Relaxed structures: InSbO3

In InSbO3 at 1.5 GPa, every In atom was replaced by Ga or Y. Each began in the structure of InSbO3, and the atoms and the lattice relaxed at 1.5 GPa within its symmetry.

InSbO3 (R3m), at 1.5 GPa, relaxed in SG4 (VASP):
{"group": "R3m", "cell": {"a": 5.924, "c": 7.612}, "sites": [["In", "3a", 0, 0, 0.001], ["O", "9b", 0.1854, 0.3708, 0.8888], ["Sb", "3a", 0, 0, 0.3953]]}

InSbO3 (R3m), at 1.5 GPa, relaxed in LDA (Quantum ESPRESSO):
{"group": "R3m", "cell": {"a": 5.861, "c": 7.445}, "sites": [["In", "3a", 0, 0, 0.999], ["O", "9b", 0.1853, 0.3707, 0.8879], ["Sb", "3a", 0, 0, 0.4]]}

InSbO3 (R3m), at 1.5 GPa, relaxed in r2SCAN+D3(BJ)-ATM+SOC (our DFT code):
{"group": "R3m", "cell": {"a": 5.93, "c": 7.555}, "sites": [["In", "3a", 0, 0, 0.9993], ["O", "9b", 0.1857, 0.3713, 0.8896], ["Sb", "3a", 0, 0, 0.3947]]}

GaSbO3 (R3m), at 1.5 GPa, relaxed in r2SCAN (our DFT code):
{"group": "R3m", "cell": {"a": 5.546, "c": 7.009}, "sites": [["Ga", "3a", 0, 0, 0.9985], ["O", "9b", 0.1782, 0.3564, 0.8837], ["Sb", "3a", 0, 0, 0.4133]]}

GaSbO3 (R3m), at 1.5 GPa, relaxed in PBEsol (ABINIT):
{"group": "R3m", "cell": {"a": 5.522, "c": 6.982}, "sites": [["Ga", "3a", 0, 0, 0.9999], ["O", "9b", 0.1781, 0.3562, 0.8814], ["Sb", "3a", 0, 0, 0.4188]]}

GaSbO3 (R3m), at 1.5 GPa, relaxed in SG4 (VASP):
{"group": "R3m", "cell": {"a": 5.519, "c": 6.974}, "sites": [["Ga", "3a", 0, 0, 0.9999], ["O", "9b", 0.1783, 0.3567, 0.8816], ["Sb", "3a", 0, 0, 0.4182]]}

GaSbO3 (R3m), at 1.5 GPa, relaxed in r2SCAN+D3(BJ)-ATM+SOC (our DFT code):
{"group": "R3m", "cell": {"a": 5.532, "c": 6.973}, "sites": [["Ga", "3a", 0, 0, 0.9988], ["O", "9b", 0.1783, 0.3565, 0.8831], ["Sb", "3a", 0, 0, 0.4146]]}

YSbO3 (R3m), at 1.5 GPa, relaxed in r2SCAN (our DFT code):
{"group": "R3m", "cell": {"a": 6.207, "c": 7.786}, "sites": [["O", "9b", 0.189, 0.3779, 0.8939], ["Sb", "3a", 0, 0, 0.3854], ["Y", "3a", 0, 0, 0.9956]]}

YSbO3 (R3m), at 1.5 GPa, relaxed in PBEsol (ABINIT):
{"group": "R3m", "cell": {"a": 6.168, "c": 7.749}, "sites": [["O", "9b", 0.188, 0.376, 0.8925], ["Sb", "3a", 0, 0, 0.3884], ["Y", "3a", 0, 0, 0.997]]}

YSbO3 (R3m), at 1.5 GPa, relaxed in SG4 (VASP):
{"group": "R3m", "cell": {"a": 6.167, "c": 7.75}, "sites": [["O", "9b", 0.1882, 0.3763, 0.8926], ["Sb", "3a", 0, 0, 0.3879], ["Y", "3a", 0, 0, 0.9971]]}

YSbO3 (R3m), at 1.5 GPa, relaxed in LDA (Quantum ESPRESSO):
{"group": "R3m", "cell": {"a": 6.13, "c": 7.578}, "sites": [["O", "9b", 0.1888, 0.3775, 0.8921], ["Sb", "3a", 0, 0, 0.3921], ["Y", "3a", 0, 0, 0.9943]]}

YSbO3 (R3m), at 1.5 GPa, relaxed in r2SCAN+D3(BJ)-ATM+SOC (our DFT code):
{"group": "R3m", "cell": {"a": 6.201, "c": 7.71}, "sites": [["O", "9b", 0.1893, 0.3785, 0.8938], ["Sb", "3a", 0, 0, 0.3872], ["Y", "3a", 0, 0, 0.9942]]}
